Relaxed structures: MnBi2Se4

One point defect at a time was put into MnBi2Se4: Se vacancy (site 3 of 4); Mn-on-Bi antisite (6-fold site). The perfect cell has 28 atoms. Its lattice was held, and the atoms relaxed.

A neutral Mn-on-Bi antisite (6-fold site) in MnBi2Se4 (P-1), 28-atom cell, spin-polarized, not the ground state, relaxed in PBEsol:
28
Lattice="6.5311 2.0116 0.0113 0.001 8.0433 0.0003 0.0452 -2.0103 13.5857" pbc="T T T"
Se 1.706 1.985 0.516
Se 1.723 6.077 0.478
Bi 3.662 4.026 1.853
Bi 3.624 8.054 1.858
Se 5.602 2.017 2.277
Se 5.586 6.038 2.365
Se 2.364 1.982 4.544
Se 2.343 6.032 4.47
Bi 0.411 -0.03 5.088
Bi 0.456 4.035 5.152
Se 4.849 4.004 6.075
Se 5.04 8.039 6.292
Mn 3.281 1.966 6.935
Mn 3.316 6.053 6.9
Se 1.574 -0.1 7.654
Se 1.581 4.135 7.721
Bi 6.121 4.017 8.605
Mn 6.196 8.027 8.599
Se 4.39 1.854 9.225
Se 4.423 6.177 9.236
Se 0.882 6.047 10.989
Se 0.965 2.02 11.217
Bi 2.908 -0.017 11.538
Bi 2.912 4.064 11.496
Se 4.802 2.027 12.905
Se 4.813 6.032 12.928
Mn 6.563 8.055 13.45
Mn 6.563 4.031 13.59
